Computed properties of NiY2SiO6 (R-3)

NiY2SiO6 was derived from MgY2GeO6 (R-3) by replacing Mg by Ni, then replacing Ge by Si.

Method
HSE06: hybrid DFT (our DFT code), gave the structure
r2SCAN: meta-GGA DFT (our DFT code), relaxed for itself
PBEsol+SOC: plane-wave DFT (VASP), at the HSE06 geometry

Computing times, on virtual CPUs of a shared Intel Xeon server
Method | k-points | One run
HSE06 (our DFT code) | 3×3×3 | 99 s on 1 CPU
r2SCAN (our DFT code) | 6×6×6 | 1.8 min on 1 CPU
PBEsol+SOC (VASP) | 6×6×6 | not given
r2SCAN+rVV10 (our DFT code) | 6×6×6 | 72 s on 1 CPU
TASK (VASP) | 6×6×6 | not given
PBEsol0 (our DFT code) | 3×3×3 | 98 s on 1 CPU
PBEsol+DMFT (w2dynamics) | 8×8×8 | not given
One run is the wall time to compute the 10-atom cell from scratch, at fixed geometry with those k-points, plus any analysis of its bands, orbitals and charges, which differs between methods. Semilocal runs correct the energies, forces and stresses of HSE06 (our DFT code) and PBEsol0 (our DFT code) for a coarse k-mesh, and a single run's time leaves them out. DMFT's k-points and times are for primitive cells, which can have fewer atoms, and one run covers its bands and all the iterations of its loop.

The HSE06 k-mesh is coarse, which can put its gap about 0.05 eV off. Bulk NiY2SiO6 was computed with parallel spins. At its relaxed geometry under PBEsol, the lower of two antiparallel starts ends within 15 meV per magnetic atom, so the true order is left open.

Structure
The crystal is trigonal (R-3). Its primitive cell in extended XYZ format, in Å:
10
Lattice="2.6639 1.538 4.1675 -2.6639 1.538 4.1675 0 -3.076 4.1675" pbc="T T T"
O -0.983 -1.084 7.268
O 0.983 1.084 5.234
O 1.431 -0.309 7.268
O -1.431 0.309 5.234
O -0.448 1.393 7.268
O 0.448 -1.393 5.234
Ni 0 0 0
Si 0 0 6.251
Y 0 0 3.2
Y 0 0 9.302

Y has 3 O at 2.22 Å; Si has 6 O at 1.78 Å; Ni has 6 O at 2.04 Å.

Properties
Band gap (eV): HSE06 gives 5.48, r2SCAN gives 2.99, PBEsol+SOC gives 1.39
Formation energy (eV/atom): HSE06 gives −3.000, r2SCAN gives −3.054
Spin moment per atom (μB): HSE06 gives 0.20, r2SCAN gives 0.20, PBEsol+SOC gives 0.20
Volume per atom (Å³): HSE06 gives 10.24, r2SCAN gives 10.26
Harmonic-mean electron mass (m_e): r2SCAN gives 3.747, PBEsol+SOC gives 6.241

Dynamical mean-field theory (PBEsol+DMFT in w2dynamics; U = 8.9 eV and J = 0.93 eV on Ni d; a static U of 8 eV on O p) describes the paramagnet at 600 K. Such results depend on U and J. The paramagnet is an insulator, but the Monte Carlo doesn't settle the size of its gap. It has unscreened d moments of up to 1.9 μB.

Stability
At 0 K, HSE06 finds no imaginary vibration at the zone centre.